Relaxed structures: MoSSe

Sheets with different numbers of (010) layers were taken from layered MoSSe, stacked as in the bulk. Indices refer to the conventional cell of the ordered crystal (Imm2). On the hexagonal axes of the simpler crystal in which S and Se aren't told apart, (010) is of the type {0001}. Each sheet stands free in vacuum, and its atoms and in-plane lattice relaxed.

MoSSe (Imm2), relaxed in PBE+D3(BJ) (VASP):
{"group": "Imm2", "cell": {"a": 3.213, "b": 24.907, "c": 5.553}, "sites": [["Mo", "2a", 0, 0, 0.3379], ["Mo", "2b", 0, 0.5, 0.3483], ["Mo", "4d", 0, 0.2498, 0.6569], ["S", "4d", 0, 0.3111, 0.3245], ["S", "4d", 0, 0.4378, 0.6766], ["Se", "4d", 0, 0.068, 0.6766], ["Se", "4d", 0, 0.1809, 0.3222]]}

A sheet of MoSSe (Imm2), 1 layer, relaxed in PBE+D3(BJ) (VASP):
6
Lattice="5.5646 0 0 0 3.2168 0 0 0 16.3889" pbc="T T F"
Se 3.762 0 6.499
S 0.985 1.608 6.642
Mo 1.88 0 8.194
Mo 4.723 1.608 8.194
S 0.985 1.608 9.746
Se 3.762 0 9.89

A sheet of MoSSe (Imm2), 2 layers, relaxed in PBE+D3(BJ) (VASP):
12
Lattice="5.5571 0 0 0 3.2144 0 0 0 22.6418" pbc="T T F"
Se 3.756 0 6.485
S 0.987 1.607 6.631
Mo 1.879 0 8.184
Mo 4.717 1.607 8.179
S 0.981 1.607 9.734
Se 3.763 0 9.876
Se 1.791 0 12.711
S 4.578 1.607 12.913
Mo 3.648 0 14.433
Mo 0.87 1.607 14.435
S 1.798 0 15.955
Se 4.573 1.607 16.159
